Relaxed structures: CdZnSeTe

One point defect at a time was put into CdZnSeTe: Zn vacancy; Te-on-Zn antisite. The perfect cell has 32 atoms. Its lattice was held, and the atoms relaxed.

A neutral Zn vacancy in CdZnSeTe (I212121), 32-atom cell, relaxed in r2SCAN:
31
Lattice="6.1424 -6.1595 0 6.1424 6.1595 0 -6.1424 0 12.0783" pbc="T T T"
Se 4.6 -3.219 0.004
Se 7.685 0.139 0.004
Se 1.526 0.204 0.056
Se 4.617 2.875 0.056
Cd 6.142 4.62 1.29
Zn 9.214 1.54 1.371
Cd 6.142 -1.54 1.502
Te 4.319 0.127 2.938
Te 1.823 2.953 2.938
Te 1.685 -3.067 3.024
Te 10.599 -0.013 3.024
Zn 3.114 -1.487 4.623
Cd 6.106 1.494 4.587
Cd 0.037 1.586 4.587
Zn 3.028 4.567 4.623
Se 4.611 -2.907 6.029
Se 1.524 -0.171 6.03
Se 7.674 -0.173 6.029
Se 4.618 3.251 6.03
Cd 3.071 -4.62 7.445
Zn 0 -1.54 7.437
Zn 6.142 -1.54 7.432
Cd 3.071 1.54 7.415
Te 1.368 -3.094 9.077
Te -1.368 0.014 9.077
Te 4.74 -0.002 9.057
Te 1.402 3.082 9.057
Cd 3.132 -1.621 10.736
Cd -3.132 -1.459 10.736
Zn 0.009 -4.675 10.75
Zn -0.009 1.595 10.75

A neutral Zn vacancy in CdZnSeTe (I212121), 32-atom cell, relaxed in PBEsol:
31
Lattice="6.0823 -6.0963 0 6.0823 6.0963 0 -6.0823 0 12.0244" pbc="T T T"
Se 4.559 -3.176 0.006
Se 7.605 0.128 0.006
Se 1.54 0.222 0.097
Se 4.542 2.826 0.097
Cd 6.082 4.572 1.276
Zn 9.123 1.524 1.363
Cd 6.082 -1.524 1.513
Te 4.244 0.16 2.887
Te 1.839 2.888 2.887
Te 1.665 -3.032 3.009
Te 10.5 -0.016 3.009
Cd 6.034 1.47 4.549
Cd 0.049 1.578 4.549
Zn 3.089 -1.455 4.591
Zn 2.994 4.503 4.591
Se 4.569 -2.88 5.988
Se 1.511 -0.156 6.003
Se 7.596 -0.168 5.988
Se 4.571 3.204 6.003
Cd 3.041 -4.572 7.401
Zn 0 -1.524 7.402
Zn 6.082 -1.524 7.395
Cd 3.041 1.524 7.403
Te 1.36 -3.064 9.037
Te -1.36 0.015 9.037
Te 4.698 -0.007 9.032
Te 1.384 3.055 9.032
Zn 0.022 -4.631 10.713
Cd 3.106 -1.612 10.695
Cd -3.106 -1.437 10.695
Zn -0.022 1.583 10.713

A neutral Te-on-Zn antisite in CdZnSeTe (I212121), 32-atom cell, relaxed in r2SCAN:
32
Lattice="6.1424 -6.1595 0 6.1424 6.1595 0 -6.1424 0 12.0783" pbc="T T T"
Se 4.63 -3.228 0.095
Se 7.66 0.168 0.067
Te 3.377 0.919 0.767
Zn 9.201 1.547 1.398
Cd 6.322 -1.682 1.574
Cd 5.978 4.662 1.66
Te 1.679 -3.044 3.026
Te 4.597 -0.103 3.173
Te 10.499 0.12 3.166
Te 1.868 3.039 3.202
Zn 2.987 -1.542 4.726
Cd -0.029 1.714 4.666
Cd 6.12 1.715 4.724
Zn 2.905 4.757 4.781
Se 1.44 -0.161 6.004
Se 4.539 -2.845 6.125
Se 4.571 3.371 6.075
Se 7.583 -0.016 6.163
Cd 3.035 1.541 7.266
Cd 3.044 -4.547 7.549
Zn 0 -1.515 7.476
Zn 6.099 -1.483 7.494
Te 1.46 3.091 8.942
Te 4.621 0.048 9.002
Te -1.35 0.062 9.065
Te 1.317 -3.063 9.161
Cd -2.952 -1.612 10.62
Zn 0.168 1.559 10.604
Zn -0.176 -4.615 10.668
Cd 3.026 -1.481 10.693
Se -5.051 -0.262 11.753
Se -1.325 3.043 11.919

A neutral Te-on-Zn antisite in CdZnSeTe (I212121), 32-atom cell, relaxed in PBEsol:
32
Lattice="6.0823 -6.0963 0 6.0823 6.0963 0 -6.0823 0 12.0244" pbc="T T T"
Se 4.601 -3.186 0.115
Se 7.579 0.159 0.065
Te 3.279 0.855 0.739
Zn 9.104 1.531 1.387
Cd 6.291 -1.678 1.583
Cd 5.885 4.605 1.68
Te 1.662 -3.01 3.014
Te 4.56 -0.107 3.132
Te 10.386 0.139 3.171
Te 1.924 2.977 3.153
Cd 0.004 1.71 4.617
Zn 2.979 -1.521 4.699
Cd 6.04 1.706 4.689
Zn 2.866 4.71 4.763
Se 1.427 -0.153 5.965
Se 4.522 -2.822 6.088
Se 7.491 -0.006 6.128
Se 4.512 3.334 6.054
Cd 2.98 1.53 7.252
Zn 0.006 -1.503 7.438
Cd 3.014 -4.496 7.496
Zn 6.049 -1.473 7.479
Te 1.489 3.103 8.944
Te 4.56 0.043 8.959
Te -1.313 0.092 9.007
Te 1.303 -3.041 9.116
Zn -0.191 -4.566 10.619
Cd -2.861 -1.533 10.62
Cd 2.994 -1.477 10.647
Zn 0.174 1.573 10.562
Se -5.086 -0.327 11.665
Se -1.348 2.989 11.894
